Relaxed structures: Ge2Bi2STe4

In Ge2Bi2STe4, every Bi atom was replaced by Sc, As, In or Sb. Each began in the structure of Ge2Bi2STe4, and the atoms and the lattice relaxed within its symmetry.

Ge2Bi2STe4 (R3m), relaxed in vdW-DF-C09 (SIESTA):
{"group": "R3m", "cell": {"a": 4.213, "c": 52.718}, "sites": [["Bi", "3a", 0, 0, 0.1011], ["Bi", "3a", 0, 0, 0.6866], ["Ge", "3a", 0, 0, 0.5103], ["Ge", "3a", 0, 0, 0.9133], ["S", "3a", 0, 0, 0.599], ["Te", "3a", 0, 0, 0.2051], ["Te", "3a", 0, 0, 0.3953], ["Te", "3a", 0, 0, 0.8038], ["Te", "3a", 0, 0, 0.9854]]}

Ge2Sc2STe4 (R3m), relaxed in vdW-DF-C09 (SIESTA):
{"group": "R3m", "cell": {"a": 4.013, "c": 52.507}, "sites": [["Ge", "3a", 0, 0, 0.5078], ["Ge", "3a", 0, 0, 0.9153], ["S", "3a", 0, 0, 0.6031], ["Sc", "3a", 0, 0, 0.0961], ["Sc", "3a", 0, 0, 0.6908], ["Te", "3a", 0, 0, 0.2043], ["Te", "3a", 0, 0, 0.3943], ["Te", "3a", 0, 0, 0.7944], ["Te", "3a", 0, 0, 0.994]]}

Ge2As2STe4 (R3m), relaxed in vdW-DF-C09 (SIESTA):
{"group": "R3m", "cell": {"a": 4.052, "c": 50.937}, "sites": [["As", "3a", 0, 0, 0.3098], ["As", "3a", 0, 0, 0.9026], ["Ge", "3a", 0, 0, 0.0853], ["Ge", "3a", 0, 0, 0.4935], ["S", "3a", 0, 0, 0.3969], ["Te", "3a", 0, 0, 0.0081], ["Te", "3a", 0, 0, 0.2029], ["Te", "3a", 0, 0, 0.6048], ["Te", "3a", 0, 0, 0.7962]]}

Ge2In2STe4 (R3m), relaxed in rev-vdW-DF2 (VASP):
{"group": "R3m", "cell": {"a": 4.165, "c": 50.429}, "sites": [["Ge", "3a", 0, 0, 0.5073], ["Ge", "3a", 0, 0, 0.9154], ["In", "3a", 0, 0, 0.0991], ["In", "3a", 0, 0, 0.6874], ["S", "3a", 0, 0, 0.6017], ["Te", "3a", 0, 0, 0.2038], ["Te", "3a", 0, 0, 0.3956], ["Te", "3a", 0, 0, 0.7997], ["Te", "3a", 0, 0, 0.9901]]}

Ge2In2STe4 (R3m), relaxed in vdW-DF-C09 (SIESTA):
{"group": "R3m", "cell": {"a": 4.167, "c": 50.206}, "sites": [["Ge", "3a", 0, 0, 0.0846], ["Ge", "3a", 0, 0, 0.4927], ["In", "3a", 0, 0, 0.3127], ["In", "3a", 0, 0, 0.9012], ["S", "3a", 0, 0, 0.3975], ["Te", "3a", 0, 0, 0.0104], ["Te", "3a", 0, 0, 0.2005], ["Te", "3a", 0, 0, 0.6048], ["Te", "3a", 0, 0, 0.7957]]}

Ge2Sb2STe4 (R3m), relaxed in vdW-DF-C09 (SIESTA):
{"group": "R3m", "cell": {"a": 4.163, "c": 52.198}, "sites": [["Ge", "3a", 0, 0, 0.0863], ["Ge", "3a", 0, 0, 0.4906], ["S", "3a", 0, 0, 0.3997], ["Sb", "3a", 0, 0, 0.3124], ["Sb", "3a", 0, 0, 0.9], ["Te", "3a", 0, 0, 0.0131], ["Te", "3a", 0, 0, 0.1979], ["Te", "3a", 0, 0, 0.6049], ["Te", "3a", 0, 0, 0.7952]]}

Ge2In2STe4 (R3m), held on the lattice of Ge2Bi2STe4, relaxed in rev-vdW-DF2 (VASP):
{"group": "R3m", "cell": {"a": 4.209, "c": 52.997}, "sites": [["Ge", "3a", 0, 0, 0.506], ["Ge", "3a", 0, 0, 0.9138], ["In", "3a", 0, 0, 0.0995], ["In", "3a", 0, 0, 0.6904], ["S", "3a", 0, 0, 0.5989], ["Te", "3a", 0, 0, 0.2008], ["Te", "3a", 0, 0, 0.3974], ["Te", "3a", 0, 0, 0.7983], ["Te", "3a", 0, 0, 0.9949]]}

Ge2In2STe4 (R3m), held on the lattice of Ge2Bi2STe4, relaxed in vdW-DF-C09 (SIESTA):
{"group": "R3m", "cell": {"a": 4.213, "c": 52.725}, "sites": [["Ge", "3a", 0, 0, 0.0861], ["Ge", "3a", 0, 0, 0.4937], ["In", "3a", 0, 0, 0.31], ["In", "3a", 0, 0, 0.9008], ["S", "3a", 0, 0, 0.4002], ["Te", "3a", 0, 0, 0.0059], ["Te", "3a", 0, 0, 0.2018], ["Te", "3a", 0, 0, 0.6031], ["Te", "3a", 0, 0, 0.7984]]}
